Relaxed structures: YScInN3

One point defect at a time was put into YScInN3: Sc-on-Y antisite (site 2 of 2); In vacancy (site 2 of 2). The perfect cell has 48 atoms. Its lattice was held, and the atoms relaxed.

YScInN3 (C2), relaxed in r2SCAN:
{"group": "C2", "cell": {"a": 5.737, "b": 9.994, "c": 5.723, "beta": 109.18}, "sites": [["In", "2a", 0, 0.3338, 0], ["In", "2a", 0, 0.6635, 0], ["N", "4c", 0.2352, 0.3325, 0.7429], ["N", "4c", 0.2479, 0.5055, 0.2603], ["N", "4c", 0.2499, 0.1615, 0.2648], ["Sc", "2b", 0, 0.1683, 0.5], ["Sc", "2b", 0, 0.5016, 0.5], ["Y", "2a", 0, 0.0018, 0], ["Y", "2b", 0, 0.832, 0.5]]}

YScInN3 (C2), relaxed in PBEsol:
{"group": "C2", "cell": {"a": 5.705, "b": 9.939, "c": 5.693, "beta": 109.23}, "sites": [["In", "2a", 0, 0.3338, 0], ["In", "2a", 0, 0.6638, 0], ["N", "4c", 0.2352, 0.3332, 0.7412], ["N", "4c", 0.2497, 0.1609, 0.2668], ["N", "4c", 0.2497, 0.5057, 0.2614], ["Sc", "2b", 0, 0.1677, 0.5], ["Sc", "2b", 0, 0.5014, 0.5], ["Y", "2a", 0, 0.0018, 0], ["Y", "2b", 0, 0.832, 0.5]]}

A neutral Sc-on-Y antisite (site 2 of 2) in YScInN3 (C2), 48-atom cell, relaxed in r2SCAN:
48
Lattice="-4.7651 4.997 5.3913 -4.7651 -4.997 5.3913 6.7097 -4.997 5.4253" pbc="T T T"
Y -0.948 -1.681 2.698
N 0.044 -3.379 3.981
N -2.934 -1.674 4.004
N 0.046 0.048 4.004
N -2.823 1.622 3.981
Y -4.765 -4.966 5.398
In -1.895 -3.357 5.412
In 3.845 -3.356 5.417
In -4.752 -1.654 5.416
In 0.977 -1.666 5.403
Y -1.907 -0.004 5.421
N -0.97 -4.949 6.804
N 4.769 -4.931 6.822
N 1.899 -3.375 6.827
N -0.929 -1.68 6.835
N -3.806 -0.003 6.846
N -0.968 1.618 6.827
N -3.743 3.316 6.78
N -3.8 -3.329 6.86
Y 0.024 -6.678 8.111
Sc -2.845 -4.953 8.1
Sc 2.893 -4.978 8.117
Sc -5.687 -3.295 8.108
Sc -0.003 -3.295 8.091
Sc -2.845 -1.694 8.1
Y 2.893 -1.674 8.117
Sc -5.686 -0.006 8.089
Sc -0.003 -0.006 8.111
Sc -2.845 1.651 8.1
N -1.889 -3.329 9.339
N 1.006 -8.384 9.389
N -1.946 -6.678 9.419
N 1.016 -4.931 9.412
N -4.76 -1.68 9.364
N 0.912 -1.663 9.419
N -1.884 -0.003 9.354
N -7.584 0.052 9.393
Y -0.925 -4.966 10.802
In -3.794 -3.357 10.787
In 1.941 -3.356 10.817
In -6.666 -1.666 10.796
In -0.937 -1.654 10.783
Y -3.782 -0.004 10.779
N 0.108 -6.66 12.205
N -2.871 -4.945 12.198
N 0.014 -3.387 12.236
N -2.756 -1.674 12.196
Sc -1.872 -3.315 13.508

A neutral Sc-on-Y antisite (site 2 of 2) in YScInN3 (C2), 48-atom cell, relaxed in PBEsol:
48
Lattice="-4.7409 4.9695 5.3639 -4.7409 -4.9695 5.3639 6.6698 -4.9695 5.3925" pbc="T T T"
Y -0.944 -1.671 2.683
N 0.046 -3.367 3.948
N -2.916 -1.657 3.974
N 0.035 0.049 3.976
N -2.804 1.607 3.951
Y -4.739 -4.937 5.372
In -1.887 -3.336 5.383
In 3.82 -3.335 5.385
In 0.968 -1.657 5.374
In -4.73 -1.645 5.388
Y -1.899 -0.006 5.392
N -0.959 -4.921 6.773
N 4.748 -4.903 6.79
N 1.88 -3.362 6.799
N -3.786 -3.316 6.833
N -0.931 -1.664 6.808
N -3.78 -0.002 6.816
N -0.97 1.602 6.801
N -3.727 3.306 6.754
Sc -0.006 -3.284 8.047
Sc -5.659 -0.007 8.046
Y 0.02 -6.641 8.066
Sc 2.873 -4.953 8.071
Sc -2.832 -4.928 8.057
Sc -5.659 -3.284 8.067
Sc -2.832 -1.682 8.057
Y 2.873 -1.665 8.071
Sc -0.006 -0.007 8.067
Sc -2.832 1.637 8.057
N 1.001 -8.344 9.326
N -1.879 -3.316 9.28
N -4.733 -1.664 9.305
N -1.885 -0.002 9.297
N -7.553 0.053 9.338
N -1.938 -6.633 9.359
N 0.998 -4.903 9.352
N 0.907 -1.647 9.36
Y -0.926 -4.937 10.742
In -3.778 -3.336 10.73
In -6.633 -1.657 10.739
In -0.935 -1.645 10.725
Y -3.765 -0.006 10.721
In 1.926 -3.335 10.757
N 0.098 -6.617 12.146
N -2.853 -4.916 12.139
N -2.749 -1.657 12.139
N 0.004 -3.375 12.18
Sc -1.868 -3.303 13.435

A neutral In vacancy (site 2 of 2) in YScInN3 (C2), 48-atom cell, relaxed in r2SCAN:
{"group": "C2", "cell": {"a": 14.391, "b": 9.994, "c": 10.99, "beta": 128.34}, "sites": [["In", "2a", 0, 0.0827, 0], ["In", "2a", 0, 0.4114, 0], ["In", "2b", 0, 0.9032, 0.5], ["In", "4c", 0.2444, 0.4182, 0.7434], ["In", "4c", 0.2496, 0.5836, 0.2478], ["N", "4c", 0.0579, 0.914, 0.1885], ["N", "4c", 0.0588, 0.2529, 0.1861], ["N", "4c", 0.0596, 0.3993, 0.7037], ["N", "4c", 0.062, 0.7665, 0.702], ["N", "4c", 0.0693, 0.5824, 0.1977], ["N", "4c", 0.0707, 0.0842, 0.6989], ["N", "4c", 0.1862, 0.0806, 0.06], ["N", "4c", 0.1879, 0.911, 0.5578], ["N", "4c", 0.1902, 0.4131, 0.0607], ["N", "4c", 0.1905, 0.7547, 0.0602], ["N", "4c", 0.1908, 0.2591, 0.5621], ["N", "4c", 0.1914, 0.585, 0.5506], ["Sc", "4c", 0.1234, 0.7481, 0.3765], ["Sc", "4c", 0.1246, 0.4214, 0.3778], ["Sc", "4c", 0.1257, 0.2507, 0.8777], ["Sc", "4c", 0.127, 0.9174, 0.8781], ["Y", "2a", 0, 0.7522, 0], ["Y", "2b", 0, 0.2616, 0.5], ["Y", "4c", 0.1201, 0.5806, 0.8654], ["Y", "4c", 0.1208, 0.0822, 0.3749], ["Y", "4c", 0.2439, 0.7473, 0.7421]]}

A neutral In vacancy (site 2 of 2) in YScInN3 (C2), 48-atom cell, relaxed in PBEsol:
{"group": "C2", "cell": {"a": 14.318, "b": 9.939, "c": 10.928, "beta": 128.36}, "sites": [["In", "2a", 0, 0.0825, 0], ["In", "2a", 0, 0.4118, 0], ["In", "2b", 0, 0.9031, 0.5], ["In", "4c", 0.2436, 0.4189, 0.7426], ["In", "4c", 0.2497, 0.584, 0.248], ["N", "4c", 0.0575, 0.9132, 0.1892], ["N", "4c", 0.0588, 0.3993, 0.7033], ["N", "4c", 0.0596, 0.2531, 0.1875], ["N", "4c", 0.0626, 0.7657, 0.7025], ["N", "4c", 0.0688, 0.5831, 0.1978], ["N", "4c", 0.0701, 0.0848, 0.6989], ["N", "4c", 0.1864, 0.0815, 0.0591], ["N", "4c", 0.1887, 0.9104, 0.5575], ["N", "4c", 0.19, 0.755, 0.059], ["N", "4c", 0.1903, 0.259, 0.561], ["N", "4c", 0.1908, 0.4124, 0.0603], ["N", "4c", 0.191, 0.586, 0.5498], ["Sc", "4c", 0.1234, 0.748, 0.3763], ["Sc", "4c", 0.1247, 0.4207, 0.3774], ["Sc", "4c", 0.1257, 0.2504, 0.8779], ["Sc", "4c", 0.1269, 0.9171, 0.8782], ["Y", "2a", 0, 0.7522, 0], ["Y", "2b", 0, 0.2611, 0.5], ["Y", "4c", 0.1202, 0.5806, 0.8657], ["Y", "4c", 0.121, 0.0821, 0.3751], ["Y", "4c", 0.2439, 0.7474, 0.7421]]}
